Relaxed structures: HfZr2TiSi8

In HfZr2TiSi8, every Zr atom was replaced by V or Nb. Each began in the structure of HfZr2TiSi8, and the atoms and the lattice relaxed within its symmetry.

HfV2TiSi8 (Cm), relaxed in r2SCAN:
{"group": "Cm", "cell": {"a": 13.549, "b": 3.507, "c": 7.097, "beta": 90.0}, "sites": [["Hf", "2a", 0.1032, 0, 0.626], ["Si", "2a", 0.0539, 0.5, 0.3591], ["Si", "2a", 0.0563, 0.5, 0.8908], ["Si", "2a", 0.2502, 0.5, 0.1243], ["Si", "2a", 0.2523, 0, 0.3699], ["Si", "2a", 0.2539, 0, 0.8782], ["Si", "2a", 0.2574, 0.5, 0.6269], ["Si", "2a", 0.4303, 0, 0.1204], ["Si", "2a", 0.44, 0, 0.6303], ["Ti", "2a", 0.3975, 0.5, 0.3727], ["V", "2a", 0.1118, 0, 0.1206], ["V", "2a", 0.3932, 0.5, 0.8807]]}

HfV2TiSi8 (Cm), relaxed in PBEsol:
{"group": "Cm", "cell": {"a": 13.381, "b": 3.501, "c": 7.089, "beta": 90.03}, "sites": [["Hf", "2a", 0.1024, 0, 0.3738], ["Si", "2a", 0.0558, 0.5, 0.6405], ["Si", "2a", 0.058, 0.5, 0.1098], ["Si", "2a", 0.2498, 0.5, 0.8757], ["Si", "2a", 0.2521, 0, 0.6299], ["Si", "2a", 0.2537, 0, 0.1216], ["Si", "2a", 0.2577, 0.5, 0.3732], ["Si", "2a", 0.4298, 0, 0.8795], ["Si", "2a", 0.438, 0, 0.3698], ["Ti", "2a", 0.3984, 0.5, 0.6285], ["V", "2a", 0.1101, 0, 0.8791], ["V", "2a", 0.3943, 0.5, 0.1186]]}

HfNb2TiSi8 (Cm), relaxed in PBEsol:
{"group": "Cm", "cell": {"a": 13.883, "b": 3.556, "c": 7.19, "beta": 90.01}, "sites": [["Hf", "2a", 0.1045, 0, 0.3756], ["Nb", "2a", 0.1087, 0, 0.8755], ["Nb", "2a", 0.3945, 0.5, 0.1228], ["Si", "2a", 0.0533, 0.5, 0.6309], ["Si", "2a", 0.0553, 0.5, 0.1192], ["Si", "2a", 0.2506, 0, 0.1247], ["Si", "2a", 0.2526, 0.5, 0.872], ["Si", "2a", 0.2539, 0.5, 0.3774], ["Si", "2a", 0.2548, 0, 0.6257], ["Si", "2a", 0.4356, 0, 0.8718], ["Si", "2a", 0.4403, 0, 0.378], ["Ti", "2a", 0.396, 0.5, 0.6265]]}

HfV2TiSi8 (Cm), held on the lattice of HfZr2TiSi8, relaxed in r2SCAN:
{"group": "Cm", "cell": {"a": 14.478, "b": 3.642, "c": 7.278, "beta": 90.01}, "sites": [["Hf", "2a", 0.106, 0, 0.6241], ["Si", "2a", 0.0501, 0.5, 0.3581], ["Si", "2a", 0.0562, 0.5, 0.8933], ["Si", "2a", 0.25, 0.5, 0.1232], ["Si", "2a", 0.2521, 0, 0.3693], ["Si", "2a", 0.2542, 0, 0.8785], ["Si", "2a", 0.2558, 0.5, 0.6276], ["Si", "2a", 0.4323, 0, 0.1171], ["Si", "2a", 0.4448, 0, 0.6324], ["Ti", "2a", 0.3934, 0.5, 0.3764], ["V", "2a", 0.1187, 0, 0.1201], ["V", "2a", 0.3863, 0.5, 0.8798]]}

HfV2TiSi8 (Cm), held on the lattice of HfZr2TiSi8, relaxed in PBEsol:
{"group": "Cm", "cell": {"a": 14.217, "b": 3.631, "c": 7.261, "beta": 90.01}, "sites": [["Hf", "2a", 0.1047, 0, 0.6253], ["Si", "2a", 0.0527, 0.5, 0.3582], ["Si", "2a", 0.0575, 0.5, 0.8926], ["Si", "2a", 0.2498, 0.5, 0.1236], ["Si", "2a", 0.2521, 0, 0.3696], ["Si", "2a", 0.254, 0, 0.8785], ["Si", "2a", 0.2563, 0.5, 0.6274], ["Si", "2a", 0.4306, 0, 0.118], ["Si", "2a", 0.4424, 0, 0.6318], ["Ti", "2a", 0.3951, 0.5, 0.3744], ["V", "2a", 0.1159, 0, 0.1211], ["V", "2a", 0.3889, 0.5, 0.8796]]}
